Relaxed structures: InGa2BN4

Hydrostatic pressure was applied to InGa2BN4. The atoms and the lattice relaxed at each pressure.

InGa2BN4 (Cm), at 5 GPa, relaxed in PBEsol:
{"group": "Cm", "cell": {"a": 11.374, "b": 3.071, "c": 5.371, "beta": 116.0}, "sites": [["B", "2a", 0.4917, 0.5, 0.6432], ["Ga", "2a", 0.002, 0.5, 0.1777], ["Ga", "2a", 0.2623, 0, 0.5991], ["In", "2a", 0.2348, 0.5, 0.0766], ["N", "2a", 0.034, 0.5, 0.8296], ["N", "2a", 0.0634, 0, 0.435], ["N", "2a", 0.3226, 0, 0.9777], ["N", "2a", 0.3391, 0.5, 0.5111]]}

InGa2BN4 (Cm), at 10 GPa, relaxed in PBEsol:
{"group": "Cm", "cell": {"a": 11.297, "b": 3.039, "c": 5.33, "beta": 115.87}, "sites": [["B", "2a", 0.492, 0.5, 0.644], ["Ga", "2a", 0.0021, 0.5, 0.1773], ["Ga", "2a", 0.2617, 0, 0.5986], ["In", "2a", 0.2342, 0.5, 0.0775], ["N", "2a", 0.0337, 0.5, 0.8285], ["N", "2a", 0.064, 0, 0.4351], ["N", "2a", 0.3229, 0, 0.978], ["N", "2a", 0.3394, 0.5, 0.511]]}

InGa2BN4 (Cm), at 20 GPa, relaxed in PBEsol:
{"group": "Cm", "cell": {"a": 11.164, "b": 2.984, "c": 5.259, "beta": 115.58}, "sites": [["B", "2a", 0.0073, 0, 0.355], ["Ga", "2a", 0.2392, 0.5, 0.402], ["Ga", "2a", 0.4977, 0, 0.8234], ["In", "2a", 0.2672, 0, 0.9209], ["N", "2a", 0.16, 0, 0.4892], ["N", "2a", 0.1767, 0.5, 0.0215], ["N", "2a", 0.435, 0.5, 0.5645], ["N", "2a", 0.4668, 0, 0.1735]]}
